Relaxed structures: TaNb3Sb4

One point defect at a time was put into TaNb3Sb4: Ta-on-Nb antisite (site 1 of 3); Nb-on-Ta antisite. The perfect cell has 32 atoms. Its lattice was held, and the atoms relaxed.

A neutral Ta-on-Nb antisite (site 1 of 3) in TaNb3Sb4 (Pmm2), 32-atom cell, relaxed in PBEsol (VASP):
{"group": "Fmm2", "cell": {"a": 7.415, "b": 14.795, "c": 24.142}, "sites": [["Nb", "4a", 0, 0, 0.2494], ["Nb", "8c", 0, 0.1247, 0.6241], ["Nb", "8c", 0, 0.125, 0.124], ["Nb", "8c", 0, 0.2498, 0.2493], ["Nb", "16e", 0.2499, 0.1251, 0.9988], ["Sb", "4a", 0, 0, 0.4598], ["Sb", "4a", 0, 0, 0.9597], ["Sb", "8b", 0.25, 0.25, 0.0846], ["Sb", "8c", 0, 0.125, 0.8345], ["Sb", "8c", 0, 0.1251, 0.3346], ["Sb", "8c", 0, 0.25, 0.4598], ["Sb", "8d", 0.2498, 0, 0.0845], ["Sb", "16e", 0.2498, 0.1251, 0.2095], ["Ta", "4a", 0, 0, 0.749], ["Ta", "8b", 0.25, 0.25, 0.3743], ["Ta", "8d", 0.2498, 0, 0.3742]]}

A neutral Nb-on-Ta antisite in TaNb3Sb4 (Pmm2), 32-atom cell, relaxed in PBEsol (VASP):
{"group": "Fmm2", "cell": {"a": 7.415, "b": 14.795, "c": 24.142}, "sites": [["Nb", "4a", 0, 0, 0.1245], ["Nb", "8b", 0.25, 0.25, 0.4992], ["Nb", "8c", 0, 0.1249, 0.2489], ["Nb", "8c", 0, 0.125, 0.7488], ["Nb", "8d", 0.2493, 0, 0.4991], ["Nb", "16e", 0.2499, 0.125, 0.874], ["Sb", "4a", 0, 0, 0.3347], ["Sb", "4a", 0, 0, 0.8346], ["Sb", "8b", 0.25, 0.25, 0.2097], ["Sb", "8c", 0, 0.1249, 0.9596], ["Sb", "8c", 0, 0.1252, 0.4595], ["Sb", "8c", 0, 0.25, 0.3346], ["Sb", "8d", 0.2499, 0, 0.7098], ["Sb", "16e", 0.2495, 0.1248, 0.0846], ["Ta", "4a", 0, 0, 0.6241], ["Ta", "8c", 0, 0.2497, 0.6242]]}
